Relaxed structures: In3Al4P3As4

In In3Al4P3As4, every In atom was replaced by B or Ga. Each began in the structure of In3Al4P3As4, and the atoms and the lattice relaxed within its symmetry.

In3Al4P3As4 (R3m), relaxed in r2SCAN:
{"group": "R3m", "cell": {"a": 4.077, "c": 70.193}, "sites": [["Al", "3a", 0, 0, 0.287], ["Al", "3a", 0, 0, 0.4263], ["Al", "3a", 0, 0, 0.8577], ["Al", "3a", 0, 0, 0], ["As", "3a", 0, 0, 0.18], ["As", "3a", 0, 0, 0.322], ["As", "3a", 0, 0, 0.4611], ["As", "3a", 0, 0, 0.8925], ["In", "3a", 0, 0, 0.1425], ["In", "3a", 0, 0, 0.5739], ["In", "3a", 0, 0, 0.7133], ["P", "3a", 0, 0, 0.0335], ["P", "3a", 0, 0, 0.6104], ["P", "3a", 0, 0, 0.7498]]}

B3Al4P3As4 (R3m), relaxed in PBEsol:
{"group": "R3m", "cell": {"a": 3.657, "c": 64.545}, "sites": [["Al", "3a", 0, 0, 0.0037], ["Al", "3a", 0, 0, 0.2836], ["Al", "3a", 0, 0, 0.4277], ["Al", "3a", 0, 0, 0.8572], ["As", "3a", 0, 0, 0.1746], ["As", "3a", 0, 0, 0.3211], ["As", "3a", 0, 0, 0.4659], ["As", "3a", 0, 0, 0.8953], ["B", "3a", 0, 0, 0.1426], ["B", "3a", 0, 0, 0.5723], ["B", "3a", 0, 0, 0.7163], ["P", "3a", 0, 0, 0.0403], ["P", "3a", 0, 0, 0.6027], ["P", "3a", 0, 0, 0.7467]]}

Ga3Al4P3As4 (R3m), relaxed in PBEsol:
{"group": "R3m", "cell": {"a": 3.944, "c": 67.632}, "sites": [["Al", "3a", 0, 0, 0.0012], ["Al", "3a", 0, 0, 0.2856], ["Al", "3a", 0, 0, 0.4266], ["Al", "3a", 0, 0, 0.8575], ["As", "3a", 0, 0, 0.1783], ["As", "3a", 0, 0, 0.3219], ["As", "3a", 0, 0, 0.4629], ["As", "3a", 0, 0, 0.8937], ["Ga", "3a", 0, 0, 0.1421], ["Ga", "3a", 0, 0, 0.573], ["Ga", "3a", 0, 0, 0.714], ["P", "3a", 0, 0, 0.0362], ["P", "3a", 0, 0, 0.608], ["P", "3a", 0, 0, 0.749]]}

Ga3Al4P3As4 (R3m), held on the lattice of In3Al4P3As4, relaxed in r2SCAN:
{"group": "R3m", "cell": {"a": 4.077, "c": 70.193}, "sites": [["Al", "3a", 0, 0, 0.1426], ["Al", "3a", 0, 0, 0.5733], ["Al", "3a", 0, 0, 0.7143], ["Al", "3a", 0, 0, 0.9989], ["As", "3a", 0, 0, 0.1063], ["As", "3a", 0, 0, 0.537], ["As", "3a", 0, 0, 0.678], ["As", "3a", 0, 0, 0.8215], ["Ga", "3a", 0, 0, 0.286], ["Ga", "3a", 0, 0, 0.427], ["Ga", "3a", 0, 0, 0.8578], ["P", "3a", 0, 0, 0.2511], ["P", "3a", 0, 0, 0.3921], ["P", "3a", 0, 0, 0.9641]]}

Ga3Al4P3As4 (R3m), held on the lattice of In3Al4P3As4, relaxed in PBEsol:
{"group": "R3m", "cell": {"a": 4.069, "c": 69.962}, "sites": [["Al", "3a", 0, 0, 0.0012], ["Al", "3a", 0, 0, 0.2857], ["Al", "3a", 0, 0, 0.4266], ["Al", "3a", 0, 0, 0.8575], ["As", "3a", 0, 0, 0.1784], ["As", "3a", 0, 0, 0.322], ["As", "3a", 0, 0, 0.4629], ["As", "3a", 0, 0, 0.8938], ["Ga", "3a", 0, 0, 0.1421], ["Ga", "3a", 0, 0, 0.5731], ["Ga", "3a", 0, 0, 0.714], ["P", "3a", 0, 0, 0.036], ["P", "3a", 0, 0, 0.6079], ["P", "3a", 0, 0, 0.7489]]}
